Crystal record: Rb2CaF4 (I4/mmm)

Rb2CaF4 was modelled from Rb2MgF4 (I4/mmm) by replacing Mg by Ca.

How was it computed?
r2SCAN: meta-GGA DFT (our DFT code), gave the structure
HSE06: hybrid DFT (VASP), relaxed for itself
PBEsol: plane-wave DFT (our DFT code), relaxed for itself
PET-MAD-S 1.6: machine-learned potential, relaxed for itself

Computing times, on virtual CPUs of a shared AMD EPYC server
Method | k-points | One run
r2SCAN (our DFT code) | 6×6×6 | 34 s on 1 CPU
PBEsol (our DFT code) | 6×6×6 | 18 s on 1 CPU
r2SCAN+D3(BJ) (our DFT code) | 6×6×6 | 18 s on 1 CPU
PBE0 (our DFT code) | 4×4×4 | 48 s on 1 CPU
HSE06 (VASP) | 4×4×4 | not given
PET-MAD-S 1.6 | n/a | under 1 s on 1 CPU
One run is the wall time to compute the 7-atom cell from scratch, at fixed geometry with those k-points, plus any analysis of its bands, orbitals and charges, which differs between methods. Semilocal runs correct the energies, forces and stresses of PBE0 (our DFT code) and HSE06 (VASP) for a coarse k-mesh, and a single run's time leaves them out.

The HSE06 k-mesh is coarse, which can put its gap about 0.05 eV off.

What does the calculation predict?
Property | r2SCAN | HSE06 | PBEsol | PET-MAD-S 1.6
Band gap (eV) | 6.80 | 7.94 | 6.03 | n/a
Formation energy (eV/atom) | −3.475 | −3.337 | −3.231 | −3.502
Volume per atom (Å³) | 19.58 | 20.13 | 19.37 | 19.62
Mean static permittivity | 11.8 | n/a | 18.2 | n/a
Bulk modulus (GPa) | n/a | n/a | 39 | 41
Harmonic-mean electron mass (m_e) | 0.534 | 0.529 | 0.515 | n/a
Long-wavelength refractive index | 1.42 | n/a | 1.46 | n/a
Shear modulus (GPa) | n/a | n/a | 19 | 21
Debye temperature from elasticity (K) | n/a | n/a | 288 | 300

In r2SCAN the gap is direct; the valence edge is mainly F p; the conduction edge is mainly Rb s.

What is known of its stability?
At 0 K, r2SCAN finds no imaginary vibration at the zone centre, though PET-MAD-S 1.6 finds a vibration that is very soft or unstable.

Where are the atoms?
The crystal is tetragonal (I4/mmm). Its primitive cell in fractional coordinates:
a, b, c = 4.418, 4.418, 7.688 Å; α, β, γ = 106.7°, 73.3°, 90°
F 0.5 0 0
F 0 0.5 0
F 0.1595 0.8405 0.6809
F 0.8405 0.1595 0.3191
Ca 0 0 0
Rb 0.3529 0.6471 0.2943
Rb 0.6471 0.3529 0.7057

Ca has 6 F at 2.21 to 2.24 Å.